Relaxed structures: Al2PAs

A uniaxial stress strained Al2PAs along [0001]. Positive strain is tensile. The atoms and the rest of the lattice relaxed, so that the only stress is the imposed one.

Al2PAs (P3m1), -0.8% uniaxial strain along [0001], relaxed in PBEsol (VASP):
{"group": "P3m1", "cell": {"a": 3.94, "c": 6.41}, "sites": [["Al", "1b", "1/3", "2/3", 0.0079], ["Al", "1c", "2/3", "1/3", 0.492], ["As", "1c", "2/3", "1/3", 0.8747], ["P", "1b", "1/3", "2/3", 0.3774]]}

Al2PAs (P3m1), -1.6% uniaxial strain along [0001], relaxed in PBEsol (VASP):
{"group": "P3m1", "cell": {"a": 3.947, "c": 6.359}, "sites": [["Al", "1b", "1/3", "2/3", 0.0071], ["Al", "1c", "2/3", "1/3", 0.4911], ["As", "1c", "2/3", "1/3", 0.8755], ["P", "1b", "1/3", "2/3", 0.3783]]}

Al2PAs (P3m1), -2.4% uniaxial strain along [0001], relaxed in PBEsol (VASP):
{"group": "P3m1", "cell": {"a": 3.954, "c": 6.307}, "sites": [["Al", "1b", "1/3", "2/3", 0.0064], ["Al", "1c", "2/3", "1/3", 0.4901], ["As", "1c", "2/3", "1/3", 0.8763], ["P", "1b", "1/3", "2/3", 0.3793]]}

Al2PAs (P3m1), -2.4% uniaxial strain along [0001], other dimensions held, relaxed in PBEsol (VASP):
{"group": "P3m1", "cell": {"a": 3.934, "c": 6.307}, "sites": [["Al", "1b", "1/3", "2/3", 0.0068], ["Al", "1c", "2/3", "1/3", 0.4905], ["As", "1c", "2/3", "1/3", 0.8758], ["P", "1b", "1/3", "2/3", 0.3789]]}
